Relaxed structures: EuAl2Ge2

Films of EuAl2Ge2 with (11-20) faces were cut to different thicknesses. Each has the bulk's composition, and bare surfaces. The in-plane lattice was held at the bulk's, and all atoms relaxed.

EuAl2Ge2 (P-3m1), spin-polarized, relaxed in r2SCAN:
{"group": "P-3m1", "cell": {"a": 4.217, "c": 7.182}, "sites": [["Al", "2d", "1/3", "2/3", 0.3708], ["Eu", "1a", 0, 0, 0], ["Ge", "2d", "1/3", "2/3", 0.7339]]}

The (11-20) surface of EuAl2Ge2 (P-3m1), 4.2 Å film, spin-polarized, relaxed in PBEsol:
10
Lattice="6.9685 0 0 0 7.2889 0 0 0 15.1039" pbc="T T F"
Ge 1.829 1.23 6.295
Ge 5.14 6.059 6.295
Eu 0 3.644 6.724
Al 4.331 1.09 6.803
Al 2.638 6.199 6.803
Al 2.638 2.555 8.301
Al 4.331 4.734 8.301
Eu 0 0 8.38
Ge 5.14 2.414 8.809
Ge 1.829 4.874 8.809

The (11-20) surface of EuAl2Ge2 (P-3m1), 4.2 Å film, spin-polarized, relaxed in r2SCAN:
10
Lattice="7.1819 0 0 0 7.3037 0 0 0 15.1039" pbc="T T F"
Ge 1.926 1.215 6.324
Ge 5.256 6.089 6.324
Eu 0 3.652 6.687
Al 4.423 1.082 6.822
Al 2.759 6.222 6.822
Al 2.759 2.57 8.282
Al 4.423 4.734 8.282
Eu 0 0 8.417
Ge 5.256 2.437 8.78
Ge 1.926 4.866 8.78

The (11-20) surface of EuAl2Ge2 (P-3m1), 6.3 Å film, spin-polarized, relaxed in PBEsol:
15
Lattice="6.9685 0 0 0 7.2889 0 0 0 17.2079" pbc="T T F"
Ge 1.851 1.262 6.309
Ge 5.117 6.027 6.309
Eu 0 3.644 6.457
Al 4.315 1.083 6.739
Al 2.654 6.206 6.739
Eu 0 0 8.604
Al 2.47 2.28 8.604
Ge 5.202 2.536 8.604
Ge 1.767 4.753 8.604
Al 4.498 5.009 8.604
Al 4.315 1.083 10.469
Al 2.654 6.206 10.469
Eu 0 3.644 10.751
Ge 1.851 1.262 10.898
Ge 5.117 6.027 10.898

The (11-20) surface of EuAl2Ge2 (P-3m1), 6.3 Å film, spin-polarized, relaxed in r2SCAN:
15
Lattice="7.1819 0 0 0 7.3037 0 0 0 17.2079" pbc="T T F"
Ge 1.97 1.269 6.324
Ge 5.212 6.034 6.324
Eu 0 3.652 6.435
Al 4.413 1.075 6.739
Al 2.769 6.229 6.739
Eu 0 0 8.604
Al 2.604 2.31 8.604
Ge 5.321 2.533 8.604
Ge 1.86 4.77 8.604
Al 4.578 4.994 8.604
Al 4.413 1.075 10.469
Al 2.769 6.229 10.469
Eu 0 3.652 10.773
Ge 1.97 1.269 10.884
Ge 5.212 6.034 10.884

The (11-20) surface of EuAl2Ge2 (P-3m1), 8.4 Å film, spin-polarized, relaxed in PBEsol:
20
Lattice="6.9685 0 0 0 7.2889 0 0 0 19.3118" pbc="T T F"
Ge 1.882 1.285 6.323
Ge 5.087 6.003 6.323
Eu 0 3.644 6.559
Al 4.322 1.071 6.752
Al 2.646 6.218 6.752
Eu 0 0 8.453
Al 2.545 2.393 8.566
Ge 5.197 2.476 8.647
Ge 1.771 4.813 8.647
Al 4.424 4.896 8.566
Ge 1.771 1.169 10.664
Al 4.424 1.252 10.746
Al 2.545 6.037 10.746
Ge 5.197 6.12 10.664
Eu 0 3.644 10.859
Al 2.646 2.574 12.56
Al 4.322 4.715 12.56
Eu 0 0 12.753
Ge 5.087 2.359 12.989
Ge 1.882 4.93 12.989

The (11-20) surface of EuAl2Ge2 (P-3m1), 8.4 Å film, spin-polarized, relaxed in r2SCAN:
20
Lattice="7.1819 0 0 0 7.3037 0 0 0 19.3118" pbc="T T F"
Ge 1.988 1.279 6.338
Ge 5.194 6.025 6.338
Eu 0 3.652 6.523
Al 4.413 1.069 6.753
Al 2.769 6.235 6.753
Eu 0 0 8.446
Al 2.657 2.4 8.573
Ge 5.306 2.481 8.632
Ge 1.876 4.822 8.632
Al 4.525 4.903 8.573
Ge 1.876 1.17 10.68
Al 4.525 1.251 10.739
Al 2.657 6.052 10.739
Ge 5.306 6.133 10.68
Eu 0 3.652 10.866
Al 2.769 2.583 12.559
Al 4.413 4.721 12.559
Eu 0 0 12.789
Ge 5.194 2.373 12.974
Ge 1.988 4.93 12.974
